Relaxed structures: SnSiO4

Biaxial strain was applied to SnSiO4 in the (001) plane. Positive strain is tensile. Indices refer to the conventional cell of the ordered crystal (Cmmm). On the tetragonal axes of the simpler crystal in which Si and Sn aren't told apart, (001) is of the type {001}. The atoms and the rest of the lattice relaxed, so that the only stress is the imposed one.

SnSiO4 (Cmmm), -3% biaxial strain in the (001) plane, relaxed in PBEsol (VASP):
{"group": "Cmmm", "cell": {"a": 6.087, "b": 6.244, "c": 3.023}, "sites": [["O", "4h", 0.219, 0, 0.5], ["O", "4i", 0, 0.322, 0], ["Si", "2c", 0, 0.5, 0.5], ["Sn", "2a", 0, 0, 0]]}

SnSiO4 (Cmmm), -3% biaxial strain in the (001) plane, other dimensions held, relaxed in PBEsol (VASP):
{"group": "Cmmm", "cell": {"a": 6.087, "b": 6.244, "c": 2.956}, "sites": [["O", "4h", 0.2198, 0, 0.5], ["O", "4i", 0, 0.3218, 0], ["Si", "2c", 0, 0.5, 0.5], ["Sn", "2a", 0, 0, 0]]}
